Computed properties of Ru3AsP (P3m1)

This crystal was built from Ru3P2 (P-3m1) by making a 1 + 1 superlattice of P and As (0001) planes.

Method
The geometry is from r2SCAN (our DFT code, 500 eV cutoff) under symmetry constraints. Values from the hybrid HSE06 (our DFT code) and PBEsol (VASP) follow a separate relaxation.

Computing times, on virtual CPUs of a shared AMD EPYC server
Method | k-points | One run
r2SCAN (our DFT code) | 11×11×7 | 52 s on 1 CPU
r2SCAN (GPAW) | 11×11×7 | not given
PBEsol (VASP) | 11×11×7 | not given
MS-PBEl (VASP) | 11×11×7 | not given
LAK (VASP) | 11×11×7 | not given
HSE06 (our DFT code) | 10×10×7 | 43 s on 6 CPUs
RPA@r2SCAN (VASP) | n/a | not given
One run is the wall time to compute the 5-atom cell from scratch, at fixed geometry with those k-points, plus any analysis of its bands, orbitals and charges, which differs between methods. The RPA's time for a cell covers about twenty starts of its program, on the primitive cell and several k-meshes, which count as one run.

The formation energy's elemental references include orthorhombic P. HSE06 tends to make a metal's bands too wide and its moments too large, so a GGA is often nearer to measurement. The density of states is a broadened average over interpolated bands, and can be 20% or more from the value at the Fermi level itself.

Structure
data_Ru3AsP
_symmetry_space_group_name_H-M 'P3m1'
_symmetry_Int_Tables_number 156
_cell_length_a 3.869
_cell_length_b 3.869
_cell_length_c 5.608
_cell_angle_alpha 90
_cell_angle_beta 90
_cell_angle_gamma 120
loop_
_atom_site_label
_atom_site_fract_x
_atom_site_fract_y
_atom_site_fract_z
As1 0.6667 0.3333 0.7804
P1 0.3333 0.6667 0.2378
Ru1 0 0 0.0032
Ru2 0.6667 0.3333 0.3283
Ru3 0.3333 0.6667 0.6503

Stability
At 0 K, the machine-learned potential PET-OMAD-S finds no imaginary vibration in a supercell of 40 atoms. The RPA's numerical error is about 5 meV per atom in a crystal with a clear gap and 15 in one without, or at times three times that, so it doesn't resolve smaller differences. In RPA@r2SCAN (VASP), at the r2SCAN geometry, this crystal's formation energy from the elements is −0.248 eV/atom.

Properties
Property | r2SCAN | HSE06 | PBEsol
Formation energy (eV/atom) | −0.331 | −0.467 | −0.291
Volume per atom (Å³) | 14.54 | 14.22 | 14.28
Density of states within 0.4 eV of E_F (states/eV per atom) | 0.60 | 0.38 | 0.67

It has no band gap in r2SCAN, and the states at the Fermi level are mainly Ru d. It has none in HSE06 either.